Relaxed structures: CaCu3Mn4O12

In CaCu3Mn4O12, every Mn atom was replaced by Ti, V or Pt. Each began in the structure of CaCu3Mn4O12, and the atoms and the lattice relaxed within its symmetry.

CaCu3Mn4O12 (Im-3), spin-polarized, relaxed in PBE (VASP):
{"group": "Im-3", "cell": {"a": 7.251}, "sites": [["Ca", "2a", 0, 0, 0], ["Cu", "6b", 0, 0, 0.5], ["Mn", "8c", 0.25, 0.25, 0.25], ["O", "24g", 0, 0.1805, 0.302]]}

CaCu3Ti4O12 (Im-3), spin-polarized, relaxed in PBE (VASP):
{"group": "Im-3", "cell": {"a": 7.46}, "sites": [["Ca", "2a", 0, 0, 0], ["Cu", "6b", 0, 0, 0.5], ["O", "24g", 0, 0.1777, 0.3025], ["Ti", "8c", 0.25, 0.25, 0.25]]}

CaCu3V4O12 (Im-3), spin-polarized, relaxed in PBE (VASP):
{"group": "Im-3", "cell": {"a": 7.327}, "sites": [["Ca", "2a", 0, 0, 0], ["Cu", "6b", 0, 0, 0.5], ["O", "24g", 0, 0.1853, 0.2985], ["V", "8c", 0.25, 0.25, 0.25]]}

CaCu3Pt4O12 (Im-3), held on the lattice of CaCu3Mn4O12, spin-polarized, relaxed in PBE (VASP):
{"group": "Im-3", "cell": {"a": 7.251}, "sites": [["Ca", "2a", 0, 0, 0], ["Cu", "6b", 0, 0, 0.5], ["O", "24g", 0, 0.1669, 0.3049], ["Pt", "8c", 0.25, 0.25, 0.25]]}
